Relaxed structures: K5AuO2Te

In K5AuO2Te, every Te atom was replaced by S or Se. Each began in the structure of K5AuO2Te, and the atoms and the lattice relaxed within its symmetry.

K5AuO2Te (P4/mmm), relaxed in BLYP (VASP):
{"group": "P4/mmm", "cell": {"a": 5.533, "c": 9.465}, "sites": [["Au", "1b", 0, 0, 0.5], ["K", "1a", 0, 0, 0], ["K", "4i", 0, 0.5, 0.2591], ["O", "2g", 0, 0, 0.2832], ["Te", "1c", 0.5, 0.5, 0]]}

K5AuO2Te (P4/mmm), relaxed in HSE03+SOC (our DFT code):
{"group": "P4/mmm", "cell": {"a": 5.406, "c": 9.27}, "sites": [["Au", "1b", 0, 0, 0.5], ["K", "1a", 0, 0, 0], ["K", "4i", 0, 0.5, 0.2595], ["O", "2g", 0, 0, 0.2851], ["Te", "1c", 0.5, 0.5, 0]]}

K5AuO2S (P4/mmm), relaxed in r2SCAN (our DFT code):
{"group": "P4/mmm", "cell": {"a": 5.223, "c": 9.056}, "sites": [["Au", "1b", 0, 0, 0.5], ["K", "1a", 0, 0, 0], ["K", "4i", 0, 0.5, 0.2441], ["O", "2g", 0, 0, 0.2793], ["S", "1c", 0.5, 0.5, 0]]}

K5AuO2S (P4/mmm), relaxed in HSE03+SOC (our DFT code):
{"group": "P4/mmm", "cell": {"a": 5.25, "c": 9.081}, "sites": [["Au", "1b", 0, 0, 0.5], ["K", "1a", 0, 0, 0], ["K", "4i", 0, 0.5, 0.2435], ["O", "2g", 0, 0, 0.2809], ["S", "1c", 0.5, 0.5, 0]]}

K5AuO2Se (P4/mmm), relaxed in BLYP (VASP):
{"group": "P4/mmm", "cell": {"a": 5.432, "c": 9.339}, "sites": [["Au", "1b", 0, 0, 0.5], ["K", "1a", 0, 0, 0], ["K", "4i", 0, 0.5, 0.2496], ["O", "2g", 0, 0, 0.2805], ["Se", "1c", 0.5, 0.5, 0]]}

K5AuO2Se (P4/mmm), relaxed in HSE03+SOC (our DFT code):
{"group": "P4/mmm", "cell": {"a": 5.306, "c": 9.142}, "sites": [["Au", "1b", 0, 0, 0.5], ["K", "1a", 0, 0, 0], ["K", "4i", 0, 0.5, 0.2494], ["O", "2g", 0, 0, 0.2823], ["Se", "1c", 0.5, 0.5, 0]]}

K5AuO2Se (P4/mmm), held on the lattice of K5AuO2Te, relaxed in HSE06 (our DFT code):
{"group": "P4/mmm", "cell": {"a": 5.4, "c": 9.282}, "sites": [["Au", "1b", 0, 0, 0.5], ["K", "1a", 0, 0, 0], ["K", "4i", 0, 0.5, 0.2494], ["O", "2g", 0, 0, 0.284], ["Se", "1c", 0.5, 0.5, 0]]}

K5AuO2Se (P4/mmm), held on the lattice of K5AuO2Te, relaxed in PBEsol (our DFT code):
{"group": "P4/mmm", "cell": {"a": 5.348, "c": 9.159}, "sites": [["Au", "1b", 0, 0, 0.5], ["K", "1a", 0, 0, 0], ["K", "4i", 0, 0.5, 0.2505], ["O", "2g", 0, 0, 0.2817], ["Se", "1c", 0.5, 0.5, 0]]}

K5AuO2Se (P4/mmm), held on the lattice of K5AuO2Te, relaxed in r2SCAN (our DFT code):
{"group": "P4/mmm", "cell": {"a": 5.382, "c": 9.232}, "sites": [["Au", "1b", 0, 0, 0.5], ["K", "1a", 0, 0, 0], ["K", "4i", 0, 0.5, 0.2507], ["O", "2g", 0, 0, 0.2823], ["Se", "1c", 0.5, 0.5, 0]]}

K5AuO2Se (P4/mmm), held on the lattice of K5AuO2Te, relaxed in HSE03+SOC (our DFT code):
{"group": "P4/mmm", "cell": {"a": 5.406, "c": 9.271}, "sites": [["Au", "1b", 0, 0, 0.5], ["K", "1a", 0, 0, 0], ["K", "4i", 0, 0.5, 0.2501], ["O", "2g", 0, 0, 0.2843], ["Se", "1c", 0.5, 0.5, 0]]}
